Relaxed structures: La2RuAlO6

A uniaxial stress strained La2RuAlO6 along [0001]. Positive strain is tensile. The atoms and the rest of the lattice relaxed, so that the only stress is the imposed one.

La2RuAlO6 (R-3), spin-polarized, relaxed in PBEsol (Quantum ESPRESSO):
{"group": "R-3", "cell": {"a": 5.533, "c": 13.013}, "sites": [["Al", "3b", 0, 0, 0.5], ["La", "6c", 0, 0, 0.2494], ["O", "18f", 0.0156, 0.4436, 0.2489], ["Ru", "3a", 0, 0, 0]]}

La2RuAlO6 (R-3), -0.5% uniaxial strain along [0001], spin-polarized, relaxed in PBEsol (Quantum ESPRESSO):
{"group": "R-3", "cell": {"a": 5.542, "c": 12.947}, "sites": [["Al", "3b", 0, 0, 0.5], ["La", "6c", 0, 0, 0.2493], ["O", "18f", 0.016, 0.4432, 0.2492], ["Ru", "3a", 0, 0, 0]]}

La2RuAlO6 (R-3), -1% uniaxial strain along [0001], spin-polarized, relaxed in PBEsol (Quantum ESPRESSO):
{"group": "R-3", "cell": {"a": 5.551, "c": 12.882}, "sites": [["Al", "3b", 0, 0, 0.5], ["La", "6c", 0, 0, 0.2491], ["O", "18f", 0.0164, 0.4429, 0.2494], ["Ru", "3a", 0, 0, 0]]}

La2RuAlO6 (R-3), -1.5% uniaxial strain along [0001], spin-polarized, relaxed in PBEsol (Quantum ESPRESSO):
{"group": "R-3", "cell": {"a": 5.56, "c": 12.817}, "sites": [["Al", "3b", 0, 0, 0.5], ["La", "6c", 0, 0, 0.2489], ["O", "18f", 0.0168, 0.4426, 0.2496], ["Ru", "3a", 0, 0, 0]]}

La2RuAlO6 (R-3), -1.5% uniaxial strain along [0001], other dimensions held, spin-polarized, relaxed in PBEsol (Quantum ESPRESSO):
{"group": "R-3", "cell": {"a": 5.533, "c": 12.817}, "sites": [["Al", "3b", 0, 0, 0.5], ["La", "6c", 0, 0, 0.2489], ["O", "18f", 0.0166, 0.4437, 0.2494], ["Ru", "3a", 0, 0, 0]]}
